Computed properties of SnZr2GeSi2N8 (Pm)

This crystal was derived from SnGe3Si2N8 (Pm; itself made from Si3N4 by substitution) by replacing 66.7% of the Ge by Zr in an ordered pattern.

PBE: plane-wave DFT, gave the structure
PET-MAD-S 1.6: machine-learned potential, relaxed for itself

Computing times, on virtual CPUs of a shared Intel Xeon (Granite Rapids) server
Method | k-points | One run
PBE | 4×8×4 | 2.1 min on 1 CPU
PET-MAD-S 1.6 | n/a | under 1 s on 1 CPU
One run is the wall time to compute the 14-atom cell from scratch, at fixed geometry with those k-points, plus any analysis of its bands, orbitals and charges, which differs between methods.

A machine-learned potential finds that this structure, once disturbed, distorts and gains at least 35 meV per atom.

The crystal is monoclinic (Pm). Its primitive cell in extended XYZ format, in Å:
14
Lattice="8.7633 0 0.0561 0 3.2078 0 -4.3345 0 7.0088" pbc="T T T"
N -0.284 0 4.702
N 4.502 1.604 2.431
N 5.607 0 4.895
N -1.678 1.604 6.717
N 2.968 1.604 4.582
N 1.387 0 2.525
N -0.97 1.604 2.412
N 6.185 0 0.044
Si -1.65 0 5.786
Si -0.335 0 2.979
Zr 2.507 1.604 1.862
Zr 1.813 0 5.021
Ge 4.807 1.604 4.266
Sn 6.14 1.604 1.233

Zr has 4 N at 2.02 to 2.16 Å; Si has 4 N at 1.72 to 1.86 Å; Sn has 4 N at 2.00 to 2.06 Å.

Property | PBE | PET-MAD-S 1.6
Band gap (eV) | 1.87 | n/a
Formation energy (eV/atom) | −0.638 | −0.860
Volume per atom (Å³) | 14.13 | 13.83
Mean static permittivity | 14.1 | n/a
Harmonic-mean electron mass (m_e) | 0.596 | n/a
Mean electronic permittivity | 5.98 | n/a

In PBE the gap is nearly direct; the valence edge is mainly N p.

At 0 K, PBE finds it unstable against strain.